Computed properties of AlY4Ga3 (P4/mmm)

This crystal was built from MgY4Ga3 (P4/mmm) by replacing Mg by Al.

How was it computed?
Structure relaxed by r2SCAN in our DFT code. Relaxed separately: PBEsol (our DFT code) and the machine-learned potential PET-OMat-S.

Computing times, on virtual CPUs of a shared AMD EPYC server
Method | k-points | One run
r2SCAN (our DFT code) | 8×8×6 | 60 s on 1 CPU
PBEsol (our DFT code) | 8×8×6 | 31 s on 1 CPU
MGGAC (VASP) | 8×8×6 | not given
MS2 (GPAW) | 8×8×6 | not given
HSE06 (our DFT code) | 7×7×5 | 31 s on 6 CPUs
PET-OMat-S | n/a | under 1 s on 1 CPU
One run is the wall time to compute the 8-atom cell from scratch, at fixed geometry with those k-points, plus any analysis of its bands, orbitals and charges, which differs between methods.

The resistivity is only the part that phonons cause in a perfect, ordered crystal, by the Boltzmann equation with harmonic phonons and no thermal expansion. In tests, half of 74 compounds measured 1.1 to 2 times r2SCAN's value, or 1.2 to 2.1 times PBEsol's, in part from their defects. A quarter measured more, carbides often several times as much, and a few about a third less than was computed. The mean over directions is the inverse of the mean conductivity, and is near a polycrystal's value.

What does the calculation predict?
Formation energy (eV/atom): r2SCAN gives −0.607, PBEsol gives −0.583, PET-OMat-S gives −0.551
Volume per atom (Å³): r2SCAN gives 22.89, PBEsol gives 22.09, PET-OMat-S gives 22.97
Resistivity from phonons at 300 K (mean over directions), in μΩ cm: r2SCAN gives 23.4, PBEsol gives 21.5
Bulk modulus (GPa): PBEsol gives 70, PET-OMat-S gives 65

It has no band gap in r2SCAN, and the states at the Fermi level are mainly Y d. It has none in HSE06 either.

What is known of its stability?
At 0 K, r2SCAN finds no imaginary vibration in a supercell of 64 atoms.

Where are the atoms?
The crystal is tetragonal, P4/mmm (No. 123), with a = 5.056 Å, c = 7.162 Å. Its sites are Al 1a (0, 0, 0); Ga 1b (0, 0, 1/2), 1c (1/2, 1/2, 0), 1d (1/2, 1/2, 1/2); Y 4i (0, 1/2, 0.252).